Crystal record: Rh2ZnPdBi8 (I4/mmm)

Rh2ZnPdBi8 was built from RhPdBi4 (P4/mmm) by replacing 50% of the Pd by Zn in an ordered pattern.

Method
r2SCAN: meta-GGA DFT (our DFT code), gave the structure
HSE06: hybrid DFT (our DFT code), relaxed for itself
PBEsol: plane-wave DFT (our DFT code), relaxed for itself
r2SCAN+SOC: meta-GGA DFT (our DFT code), relaxed for itself

Computing times, on virtual CPUs of a shared AMD EPYC server
Method | k-points | One run
r2SCAN (our DFT code) | 5×5×5 | 72 s on 1 CPU
PBEsol (our DFT code) | 5×5×5 | 36 s on 1 CPU
r2SCAN-L (VASP) | 5×5×5 | not given
r2SCAN+SOC (our DFT code) | 5×5×5 | 75 s on 2 CPUs
HSE06 (our DFT code) | 5×5×5 | 58 s on 8 CPUs
One run is the wall time to compute the 12-atom cell from scratch, at fixed geometry with those k-points, plus any analysis of its bands, orbitals and charges, which differs between methods.

HSE06 tends to make a metal's bands too wide and its moments too large, so a GGA is often nearer to measurement. The density of states is a broadened average over interpolated bands, and can be 20% or more from the value at the Fermi level itself.

Structure
{"space_group": "I4/mmm (No. 139)", "abc_angstrom": [6.776, 6.776, 13.634], "angles": [90, 90, 90], "sites": [["Rh", "4d", 0, 0.5, 0.25], ["Zn", "2b", 0, 0, 0.5], ["Pd", "2a", 0, 0, 0], ["Bi", "16m", 0.2463, 0.2463, 0.1303]]}

Properties
Property | r2SCAN | HSE06 | PBEsol | r2SCAN+SOC
Formation energy (eV/atom) | −0.110 | −0.229 | −0.151 | −0.051
Volume per atom (Å³) | 26.08 | 25.81 | 25.43 | 26.26
Bulk modulus (GPa) | 78 | 79 | 82 | n/a
Density of states within 0.4 eV of E_F (states/eV per atom) | 0.34 | 0.29 | 0.36 | 0.36
Shear modulus (GPa) | 23 | 25 | 25 | n/a
Debye temperature from elasticity (K) | 164 | 171 | 172 | n/a

It has no band gap in r2SCAN, and the states at the Fermi level are mainly Bi p and Rh d. It has none in HSE06 either.

Stability
At 0 K, PBEsol finds no imaginary vibration at the zone centre.